Crystal record: CuInCl4 (P2/m)

This crystal was derived from CuInI4 (P2/m; itself made from PbI2 by substitution) by replacing I by Cl.

Method
The geometry is from PBE+D3(BJ) (420 eV cutoff) under symmetry constraints. Single-point runs followed with the hybrid HSE03. Values from the machine-learned potential PET-OMAD-S+D3(BJ) and r2SCAN+D4 follow a separate relaxation.

Computing times, on virtual CPUs of a shared Intel Xeon (Granite Rapids) server
Method | k-points | One run
PBE+D3(BJ) | 5×8×5 | 77 s on 1 CPU
r2SCAN+D4 | 5×8×5 | 71 s on 1 CPU
HSE03 | 3×4×3 | 3.8 min on 1 CPU
PET-OMAD-S+D3(BJ) | n/a | 1.8 s on 1 CPU
One run is the wall time to compute the 6-atom cell from scratch, at fixed geometry with those k-points, plus any analysis of its bands, orbitals and charges, which differs between methods.

A machine-learned potential finds that this structure, once disturbed, distorts and gains at least 26 meV per atom.

Structure
Monoclinic, P2/m (No. 10), with a = 5.791 Å, b = 3.719 Å, c = 6.399 Å, β = 91.7°
Cu 1b (0, 1/2, 0)
In 1c (0, 0, 1/2)
Cl 2n (0.255, 1/2, 0.669), 2m (0.226, 0, 0.174)

In has 6 Cl at 2.49 to 2.59 Å; Cu has 6 Cl at 2.52 to 2.61 Å.

Properties
Property | PBE+D3(BJ) | HSE03 | PET-OMAD-S+D3(BJ) | r2SCAN+D4
Band gap (eV) | 0.49 | 1.85 | n/a | 0.87
Formation energy (eV/atom) | −0.913 | n/a | −0.902 | −1.105
Volume per atom (Å³) | 22.95 | n/a | 21.09 | 22.99
Harmonic-mean electron mass (m_e) | 0.563 | n/a | n/a | 0.572
Highest TO phonon at Γ (cm⁻¹) | 281 | n/a | 291 | n/a

In PBE+D3(BJ) the gap is direct; the valence edge is mainly Cu d and Cl p; the conduction edge is mainly In s and Cl p.

Stability
At 0 K, PBE+D3(BJ) finds it unstable against strain.